Relaxed structures: NbCr3Al2C2

In NbCr3Al2C2, every Nb atom was replaced by Zr, Mo or Hf. Each began in the structure of NbCr3Al2C2, and the atoms and the lattice relaxed within its symmetry.

NbCr3Al2C2 (P3m1), relaxed in LDA (VASP):
{"group": "P3m1", "cell": {"a": 2.878, "c": 12.791}, "sites": [["Al", "1a", 0, 0, 0.6554], ["Al", "1b", "1/3", "2/3", 0.1789], ["C", "1c", "2/3", "1/3", 0.4164], ["C", "1c", "2/3", "1/3", 0.8923], ["Cr", "1a", 0, 0, 0.3366], ["Cr", "1b", "1/3", "2/3", 0.4963], ["Cr", "1b", "1/3", "2/3", 0.8158], ["Nb", "1a", 0, 0, 0.9985]]}

ZrCr3Al2C2 (P3m1), relaxed in LDA (VASP):
{"group": "P3m1", "cell": {"a": 2.915, "c": 12.979}, "sites": [["Al", "1a", 0, 0, 0.653], ["Al", "1b", "1/3", "2/3", 0.1868], ["C", "1c", "2/3", "1/3", 0.4198], ["C", "1c", "2/3", "1/3", 0.8834], ["Cr", "1a", 0, 0, 0.3428], ["Cr", "1b", "1/3", "2/3", 0.4976], ["Cr", "1b", "1/3", "2/3", 0.8105], ["Zr", "1a", 0, 0, 0.9964]]}

ZrCr3Al2C2 (P3m1), relaxed in HSE06 (our DFT code):
{"group": "P3m1", "cell": {"a": 2.938, "c": 12.931}, "sites": [["Al", "1a", 0, 0, 0.653], ["Al", "1b", "1/3", "2/3", 0.187], ["C", "1c", "2/3", "1/3", 0.4203], ["C", "1c", "2/3", "1/3", 0.882], ["Cr", "1a", 0, 0, 0.3432], ["Cr", "1b", "1/3", "2/3", 0.4999], ["Cr", "1b", "1/3", "2/3", 0.8091], ["Zr", "1a", 0, 0, 0.9957]]}

MoCr3Al2C2 (P3m1), relaxed in LDA (VASP):
{"group": "P3m1", "cell": {"a": 2.848, "c": 12.705}, "sites": [["Al", "1a", 0, 0, 0.6572], ["Al", "1b", "1/3", "2/3", 0.1732], ["C", "1c", "2/3", "1/3", 0.4147], ["C", "1c", "2/3", "1/3", 0.8982], ["Cr", "1a", 0, 0, 0.3333], ["Cr", "1b", "1/3", "2/3", 0.4961], ["Cr", "1b", "1/3", "2/3", 0.8184], ["Mo", "1a", 0, 0, 0.9991]]}

MoCr3Al2C2 (P3m1), relaxed in TM (VASP):
{"group": "P3m1", "cell": {"a": 2.867, "c": 12.849}, "sites": [["Al", "1a", 0, 0, 0.6573], ["Al", "1b", "1/3", "2/3", 0.1727], ["C", "1c", "2/3", "1/3", 0.4146], ["C", "1c", "2/3", "1/3", 0.8986], ["Cr", "1a", 0, 0, 0.3329], ["Cr", "1b", "1/3", "2/3", 0.4963], ["Cr", "1b", "1/3", "2/3", 0.8185], ["Mo", "1a", 0, 0, 0.9992]]}

HfCr3Al2C2 (P3m1), relaxed in LDA (VASP):
{"group": "P3m1", "cell": {"a": 2.909, "c": 12.892}, "sites": [["Al", "1a", 0, 0, 0.6537], ["Al", "1b", "1/3", "2/3", 0.1846], ["C", "1c", "2/3", "1/3", 0.4185], ["C", "1c", "2/3", "1/3", 0.887], ["Cr", "1a", 0, 0, 0.3407], ["Cr", "1b", "1/3", "2/3", 0.4969], ["Cr", "1b", "1/3", "2/3", 0.8123], ["Hf", "1a", 0, 0, 0.9965]]}

HfCr3Al2C2 (P3m1), relaxed in TM (VASP):
{"group": "P3m1", "cell": {"a": 2.933, "c": 13.002}, "sites": [["Al", "1a", 0, 0, 0.6539], ["Al", "1b", "1/3", "2/3", 0.1837], ["C", "1c", "2/3", "1/3", 0.4181], ["C", "1c", "2/3", "1/3", 0.8882], ["Cr", "1a", 0, 0, 0.3399], ["Cr", "1b", "1/3", "2/3", 0.4968], ["Cr", "1b", "1/3", "2/3", 0.8128], ["Hf", "1a", 0, 0, 0.9968]]}
